Relaxed structures: ZrHfSi2

In ZrHfSi2, every Hf atom was replaced by V, Nb or W. Each began in the structure of ZrHfSi2, and the atoms and the lattice relaxed within its symmetry.

ZrHfSi2 (Pmmm), unstable to distortion according to a learned potential, relaxed in LDA (Quantum ESPRESSO):
{"group": "Pmmm", "cell": {"a": 3.811, "b": 3.828, "c": 4.607}, "sites": [["Hf", "1e", 0, 0.5, 0], ["Si", "1b", 0.5, 0, 0], ["Si", "1h", 0.5, 0.5, 0.5], ["Zr", "1c", 0, 0, 0.5]]}

ZrHfSi2 (Pmmm), unstable to distortion according to a learned potential, relaxed in r2SCAN+rVV10 (VASP):
{"group": "Pmmm", "cell": {"a": 3.785, "b": 3.883, "c": 4.836}, "sites": [["Hf", "1e", 0, 0.5, 0], ["Si", "1b", 0.5, 0, 0], ["Si", "1h", 0.5, 0.5, 0.5], ["Zr", "1c", 0, 0, 0.5]]}

ZrVSi2 (Pmmm), unstable to distortion according to a learned potential, relaxed in LDA (Quantum ESPRESSO):
{"group": "Pmmm", "cell": {"a": 3.551, "b": 3.864, "c": 4.278}, "sites": [["Si", "1f", 0.5, 0.5, 0], ["Si", "1g", 0, 0.5, 0.5], ["V", "1d", 0.5, 0, 0.5], ["Zr", "1a", 0, 0, 0]]}

ZrNbSi2 (Pmmm), unstable to distortion according to a learned potential, relaxed in LDA (Quantum ESPRESSO):
{"group": "Pmmm", "cell": {"a": 3.68, "b": 3.779, "c": 4.644}, "sites": [["Nb", "1d", 0.5, 0, 0.5], ["Si", "1f", 0.5, 0.5, 0], ["Si", "1g", 0, 0.5, 0.5], ["Zr", "1a", 0, 0, 0]]}

ZrNbSi2 (Pmmm), unstable to distortion according to a learned potential, relaxed in PBE (VASP):
{"group": "Pmmm", "cell": {"a": 3.744, "b": 3.823, "c": 4.764}, "sites": [["Nb", "1d", 0.5, 0, 0.5], ["Si", "1f", 0.5, 0.5, 0], ["Si", "1g", 0, 0.5, 0.5], ["Zr", "1a", 0, 0, 0]]}

ZrWSi2 (Pmmm), unstable to distortion according to a learned potential, relaxed in LDA (Quantum ESPRESSO):
{"group": "Pmmm", "cell": {"a": 3.453, "b": 3.906, "c": 4.574}, "sites": [["Si", "1f", 0.5, 0.5, 0], ["Si", "1g", 0, 0.5, 0.5], ["W", "1d", 0.5, 0, 0.5], ["Zr", "1a", 0, 0, 0]]}

ZrWSi2 (Pmmm), unstable to distortion according to a learned potential, relaxed in PBE (VASP):
{"group": "Pmmm", "cell": {"a": 3.521, "b": 3.935, "c": 4.665}, "sites": [["Si", "1f", 0.5, 0.5, 0], ["Si", "1g", 0, 0.5, 0.5], ["W", "1d", 0.5, 0, 0.5], ["Zr", "1a", 0, 0, 0]]}

ZrWSi2 (Pmmm), unstable to distortion according to a learned potential, relaxed in r2SCAN+rVV10 (VASP):
{"group": "Pmmm", "cell": {"a": 3.511, "b": 3.913, "c": 4.622}, "sites": [["Si", "1f", 0.5, 0.5, 0], ["Si", "1g", 0, 0.5, 0.5], ["W", "1d", 0.5, 0, 0.5], ["Zr", "1a", 0, 0, 0]]}

ZrNbSi2 (Pmmm), held on the lattice of ZrHfSi2, relaxed in LDA (Quantum ESPRESSO):
{"group": "Pmmm", "cell": {"a": 3.811, "b": 3.828, "c": 4.607}, "sites": [["Nb", "1e", 0, 0.5, 0], ["Si", "1b", 0.5, 0, 0], ["Si", "1h", 0.5, 0.5, 0.5], ["Zr", "1c", 0, 0, 0.5]]}

ZrNbSi2 (Pmmm), held on the lattice of ZrHfSi2, relaxed in PBE (VASP):
{"group": "Pmmm", "cell": {"a": 3.807, "b": 3.906, "c": 4.837}, "sites": [["Nb", "1e", 0, 0.5, 0], ["Si", "1b", 0.5, 0, 0], ["Si", "1h", 0.5, 0.5, 0.5], ["Zr", "1c", 0, 0, 0.5]]}
